Orthorhombic SnCdSSe from first principles

SnCdSSe was derived from SnGeSSe (Pmmn; itself made from GeSe by substitution) by replacing Ge by Cd.

Structure relaxed by PBEsol in the program GPAW. Relaxed separately: the machine-learned potential PET-OMat-S and MS0 (VASP).

Computing times, on virtual CPUs of a shared Intel Xeon server
Method | k-points | One run
PBEsol (GPAW) | 6×4×3 | 86 s on 2 CPUs
MS0 (VASP) | 6×4×3 | not given
HSE06 (VASP) | 4×3×2 | not given
PET-OMat-S | n/a | under 1 s on 1 CPU
One run is the wall time to compute the 8-atom cell from scratch, at fixed geometry with those k-points, plus any analysis of its bands, orbitals and charges, which differs between methods. Semilocal runs correct the energies, forces and stresses of HSE06 (VASP) for a coarse k-mesh, and a single run's time leaves them out.

A machine-learned potential finds that this structure, once disturbed, distorts and gains at least 9 meV per atom. The formation energy's elemental references include the S8 molecule. MS0 is the first meta-GGA “made simple”.

The crystal is orthorhombic (Pmmn). Its primitive cell in POSCAR format:
SnCdSSe
1.0
4.0288 0 0
0 5.7335 0
0 0 7.9643
S Cd Se Sn
2 2 2 2
Direct
0 0.5 0.8621
0.5 0 0.1379
0 0 0.364
0.5 0.5 0.636
0 0.5 0.3893
0.5 0 0.6107
0 0 0.8751
0.5 0.5 0.1249

Cd has 2 S at 2.70 and 4 Se at 2.81 to 2.87 Å; Sn has 4 S at 2.87 to 2.90 and 2 Se at 2.91 Å.

At 0 K, PBEsol finds it unstable against strain.

Formation energy (eV/atom): PBEsol gives −0.459, PET-OMat-S gives −0.452, MS0 gives −0.391
Volume per atom (Å³): PBEsol gives 23.00, PET-OMat-S gives 24.39, MS0 gives 23.92
Highest TO phonon at Γ (cm⁻¹): PBEsol gives 192, PET-OMat-S gives 175

It has no band gap in PBEsol. r2SCAN in the program VASP has no result, as its relaxation didn't settle in 14 steps. r2SCAN in the program GPAW has no result, as it relaxes the parent to another structure.